NiBiO4 (I41md)

This crystal was derived from NiAsO4 (I41md) by replacing As by P, then replacing P by Bi.

How was it computed?
The geometry is from r2SCAN (VASP, 520 eV cutoff) under symmetry constraints. Values from PBEsol (VASP) and the machine-learned potential MACE-MPA-0 follow a separate relaxation.

Computing times, on virtual CPUs of a shared Intel Xeon server
Method | k-points | One run
r2SCAN (VASP) | 8×8×8 | not given
r2SCAN (GPAW) | 8×8×8 | 13 min on 8 CPUs
PBEsol (VASP) | 8×8×8 | not given
OFR2 (VASP) | 8×8×8 | not given
HSE06 (VASP) | 5×5×5 | not given
MACE-MPA-0 | n/a | under 1 s on 1 CPU
PBEsol+DMFT (w2dynamics) | 8×8×8 | not given
One run is the wall time to compute the 12-atom cell from scratch, at fixed geometry with those k-points, plus any analysis of its bands, orbitals and charges, which differs between methods. DMFT's k-points and times are for primitive cells, which can have fewer atoms, and one run covers its bands and all the iterations of its loop.

r2SCAN tends to overstate a metal's moments. r2SCAN often misses the gap of magnetic compounds like this one. Bulk NiBiO4 was computed with parallel spins. At its relaxed geometry under PBEsol, one antiparallel start ends about 25 meV per magnetic atom higher, and no other order was tried. That test may not hold for r2SCAN, which finds much larger moments.

Where are the atoms?
The crystal is tetragonal (I41md). Its primitive cell in extended XYZ format, in Å:
12
Lattice="-3.3656 3.3656 3.0889 3.3656 -3.3656 3.0889 3.3656 3.3656 -3.0889" pbc="T T T"
O 3.366 -2.076 2.925
O -1.289 3.366 1.38
O 3.366 2.076 2.925
O 1.289 3.366 1.38
O 0 1.251 3.177
O 2.114 0 1.632
O 3.366 2.114 0.088
O 4.617 0 1.632
Ni 0 0 4.617
Ni 3.366 0 3.073
Bi 0 0 1.489
Bi 0 3.366 3.033

What is known of its stability?
At 0 K, MACE-MPA-0 finds no imaginary vibration at the zone centre.

What does the calculation predict?
Formation energy (eV/atom): r2SCAN gives −0.924, PBEsol gives −0.807
Spin moment per atom (μB): r2SCAN gives 0.17, PBEsol gives 0.14
Volume per atom (Å³): r2SCAN gives 11.66, PBEsol gives 11.58, MACE-MPA-0 gives 12.45
Bulk modulus (GPa): MACE-MPA-0 gives 102

It has no band gap in r2SCAN, and the states at the Fermi level are mainly O p and Ni d. Dynamical mean-field theory (PBEsol+DMFT in w2dynamics; U = 8.9 eV and J = 0.93 eV on Ni d; a static U of 8 eV on O p) describes the paramagnet at 600 K. Such results depend on U and J, and some true Mott insulators stay metals. The paramagnet is a bad metal, in which d electrons of Ni scatter too strongly to form quasiparticles, so it has no mass enhancement. It has unscreened d moments of up to 0.8 μB.